Crystal record: Hf2V3Cr (R-3m)

Hf2V3Cr was modelled from Zr2V3Cr (R-3m) by replacing Zr by Hf.

How was it computed?
r2SCAN: meta-GGA DFT, gave the structure
HSE06: hybrid DFT, relaxed for itself
PBEsol: plane-wave DFT, relaxed for itself
MACE-MPA-0: machine-learned potential, relaxed for itself

Computing times, on virtual CPUs of a shared Intel Xeon server
Method | k-points | One run
r2SCAN | 9×9×9 | 91 s on 2 CPUs
PBEsol | 9×9×9 | 62 s on 2 CPUs
r2SCAN (second run) | 9×9×9 | 1.9 min on 1 CPU
HSE12s | 7×7×7 | 2.2 min on 4 CPUs
HSE06 | 7×7×7 | 2.2 min on 4 CPUs
MACE-MPA-0 | n/a | 1 s on 1 CPU
One run is the wall time to compute the 6-atom cell from scratch, at fixed geometry with those k-points, plus any analysis of its bands, orbitals and charges, which differs between methods.

The properties listed below are for a state with no moment on Cr. HSE06 tends to make a metal's bands too wide and its moments too large, so a GGA is often nearer to measurement. The density of states is a broadened average over interpolated bands, and can be 20% or more from the value at the Fermi level itself.

Where are the atoms?
The crystal is trigonal (R-3m). Its primitive cell in fractional coordinates:
a, b, c = 4.96, 4.96, 4.96 Å; α, β, γ = 64.33°, 64.33°, 64.33°
V 0 0 0.5
V 0.5 0 0
V 0 0.5 0
Cr 0 0 0
Hf 0.3731 0.3731 0.3731
Hf 0.6269 0.6269 0.6269

What does the calculation predict?
Property | r2SCAN | HSE06 | PBEsol | MACE-MPA-0
Formation energy (eV/atom) | 0.035 | 0.175 | −0.026 | −0.029
Volume per atom (Å³) | 15.75 | 15.66 | 15.34 | 15.94
Bulk modulus (GPa) | n/a | n/a | 169 | 158
Density of states at E_F (states/eV per atom) | 1.32 | 0.72 | 1.49 | n/a
Shear modulus (GPa) | n/a | n/a | 34 | 47
Debye temperature from elasticity (K) | n/a | n/a | 249 | 292
Highest phonon at Γ (cm⁻¹) | 274 | 266 | 299 | 214

It has no band gap in r2SCAN, and the states at the Fermi level are mainly V d and Hf d. It has none in HSE12s or HSE06 either.

What is known of its stability?
At 0 K, r2SCAN finds no imaginary vibration at the zone centre. In r2SCAN it is unstable against its elements.